ZrTiGe (P-62m)

The starting structure is a calculated one from the Open Quantum Materials Database.

We optimised the atoms and lattice with plane-wave r2SCAN in our DFT code, keeping the symmetry. For comparison we relaxed it with PBEsol (our DFT code).

Computing times, on virtual CPUs of a shared AMD EPYC server
Method | k-points | One run
r2SCAN (our DFT code) | 6×6×9 | 98 s on 1 CPU
PBEsol (our DFT code) | 6×6×9 | 68 s on 1 CPU
r2SCAN+rVV10 (VASP) | 6×6×9 | not given
TM (VASP) | 6×6×9 | not given
HSE06 (our DFT code) | 6×6×9 | 87 s on 8 CPUs
HISS (our DFT code) | 6×6×9 | 1.8 min on 8 CPUs
PBEsol+DMFT (w2dynamics) | 10×6×6 | not given
One run is the wall time to compute the 9-atom cell from scratch, at fixed geometry with those k-points, plus any analysis of its bands, orbitals and charges, which differs between methods. DMFT's k-points and times are for primitive cells, which can have fewer atoms, and one run covers its bands and all the iterations of its loop.

The resistivity is only the part that phonons cause in a perfect, ordered crystal, by the Boltzmann equation with harmonic phonons and no thermal expansion. In tests, half of 74 compounds measured 1.1 to 2 times r2SCAN's value, or 1.2 to 2.1 times PBEsol's, in part from their defects. A quarter measured more, carbides often several times as much, and a few about a third less than was computed. The mean over directions is the inverse of the mean conductivity, and is near a polycrystal's value.

data_ZrTiGe
_symmetry_space_group_name_H-M 'P-62m'
_symmetry_Int_Tables_number 189
_cell_length_a 7.095
_cell_length_b 7.095
_cell_length_c 3.74
_cell_angle_alpha 90
_cell_angle_beta 90
_cell_angle_gamma 120
loop_
_atom_site_label
_atom_site_fract_x
_atom_site_fract_y
_atom_site_fract_z
Ti1 0 0.2483 0.5
Ge1 0 0 0
Ge2 0.3333 0.6667 0.5
Zr1 0 0.5943 0

Property | r2SCAN | PBEsol
Formation energy (eV/atom) | −0.834 | −0.826
Volume per atom (Å³) | 18.12 | 17.65
Resistivity from phonons at 300 K (mean over directions), in μΩ cm | 39 | 37
Bulk modulus (GPa) | n/a | 141

It has no band gap in r2SCAN, and the states at the Fermi level are mainly Ti d and Zr d. It has none in HSE06 or HISS either. Dynamical mean-field theory (PBEsol+DMFT in w2dynamics; U = 3.7 eV and J = 0.57 eV on Ti d) describes the paramagnet at 600 K. Such results depend on U and J. The paramagnet is a Fermi liquid. It has a mass enhancement of 1.1 and no large unscreened d moment.

At 0 K, r2SCAN finds no imaginary vibration in a supercell of 144 atoms.